Computed properties of USn (R-3m)

This crystal was modelled from UPb (P4/mmm) by replacing Pb by Sn, then relaxing it anew from the CuPt type structure.

How was it computed?
Structure relaxed by PBEsol in our DFT code. Relaxed separately: the hybrid HSE06 (our DFT code).

Computing times, on virtual CPUs of a shared AMD EPYC server
Method | k-points | One run
PBEsol (our DFT code) | 13×13×13 | 49 s on 1 CPU
r2SCAN (VASP) | 13×13×13 | not given
OFR2 (VASP) | 13×13×13 | not given
HSE06 (our DFT code) | 11×11×11 | 8.3 min on 16 CPUs
One run is the wall time to compute the 2-atom cell from scratch, at fixed geometry with those k-points, plus any analysis of its bands, orbitals and charges, which differs between methods.

In compounds of U, Np and Pu the orbital moment opposes the spin and is usually the larger, so a spin moment doesn't compare with a measured moment. Several 5f metals to which DFT gives moments, such as δ-Pu and UAl2, really have no magnetic order. Spin-orbit coupling is strong in a 5f shell, and a method leaves it out unless its name or settings say otherwise. Spin-orbit coupling splits 5f bands by about 1 eV, so the gaps, masses and densities of states of a method without it are rough. PBEsol: Without a Hubbard U, the 5f levels lie too near the Fermi level, and PBEsol's volumes for magnetic 5f compounds are typically 4 to 5% below the measured ones. HSE06: A partly filled 5f shell can settle in one of several states, which need not be the lowest, nor the same in every cell. HSE06 tends to make a metal's bands too wide and its moments too large, so a GGA is often nearer to measurement. The density of states is a broadened average over interpolated bands, and can be 20% or more from the value at the Fermi level itself. Bulk USn (CuPt type) was computed with parallel spins. At its relaxed geometry under PBEsol, the lower of two antiparallel starts ends about 20 meV per magnetic atom higher, and no other order was tried.

Where are the atoms?
The crystal is trigonal (R-3m). Its primitive cell in extended XYZ format, in Å:
2
Lattice="-1.5404 2.668 0 3.0807 0 0 1.5404 -0.8893 -5.5241" pbc="T T T"
U 0 0 0
Sn 1.54 0.889 -2.762

What does the calculation predict?
Method | Formation energy (eV/atom) | Spin moment per atom (μB) | Volume per atom (Å³) | Density of states at E_F (states/eV per atom)
PBEsol | 0.097 | 1.06 | 22.70 | 2.13
HSE06 | −0.258 | 1.09 | 25.83 | 0.58

It has no band gap in PBEsol, and the states at the Fermi level are mainly U f. It has none in HSE06 either. The hybrid HISS in our DFT code has no result, as it relaxes the crystal to another structure.

What is known of its stability?
At 0 K, PBEsol finds no imaginary vibration at the zone centre. In PBEsol it is unstable against its elements.